Trigonal B6NP4As from first principles

The starting structure is that of BP (P6_3mc), with 1/6 of the P replaced by N and 1/6 of the P replaced by As in one ordered arrangement.

How was it computed?
The geometry is from HSE06 (VASP, 520 eV cutoff) under symmetry constraints. Values from r2SCAN (VASP) follow a separate relaxation.

Computing times, on virtual CPUs of a shared Intel Xeon server
Method | k-points | One run
HSE06 (VASP) | 5×5×1 | not given
r2SCAN (VASP) | 9×9×2 | not given
GLLB-SC (GPAW) | 9×9×2 | 2.2 min on 2 CPUs
TASK (GPAW) | 9×9×2 | 3.5 min on 4 CPUs
r2SCAN0 (VASP) | 5×5×1 | not given
One run is the wall time to compute the 12-atom cell from scratch, at fixed geometry with those k-points, plus any analysis of its bands, orbitals and charges, which differs between methods. Semilocal runs correct the energies, forces and stresses of HSE06 (VASP) for a coarse k-mesh, and a single run's time leaves them out.

A machine-learned potential finds that this structure, once disturbed, distorts and gains at least 97 meV per atom. The formation energy's elemental references include orthorhombic P. The HSE06 k-mesh is coarse, which can put its gap about 0.05 eV off.

Where are the atoms?
Trigonal, P3m1 (No. 156), with a = 3.128 Å, c = 15.513 Å
B 1b (1/3, 2/3, 0.1822), 1a (0, 0, 0.0087), 1b (1/3, 2/3, 0.4866), 1a (0, 0, 0.3178), 1b (1/3, 2/3, 0.8387), 1a (0, 0, 0.6699)
N 1b (1/3, 2/3, 0.2852)
P 1a (0, 0, 0.1353), 1a (0, 0, 0.4443), 1b (1/3, 2/3, 0.9655), 1a (0, 0, 0.7954)
As 1b (1/3, 2/3, 0.6203)

What does the calculation predict?
Method | Band gap (eV) | Formation energy (eV/atom) | Volume per atom (Å³)
HSE06 | 1.08 | −0.257 | 10.96
r2SCAN | 0.43 | −0.265 | 11.08

In HSE06 the gap is direct; the valence edge is mainly B p, P p and As p; the conduction edge is mainly B s, N s and B p. r2SCAN0 typically makes a semiconductor's gap 0.7 eV too wide. The hybrid r2SCAN0 in the program VASP disagrees on the band gap, giving 1.87 eV. The tight-binding model GFN1-xTB disagrees on the band gap, giving 0.02 eV.

What is known of its stability?
At 0 K, the machine-learned potential PET-MAD-S 1.6 finds it unstable, with imaginary vibration in a supercell of 48 atoms (down to 282i cm⁻¹).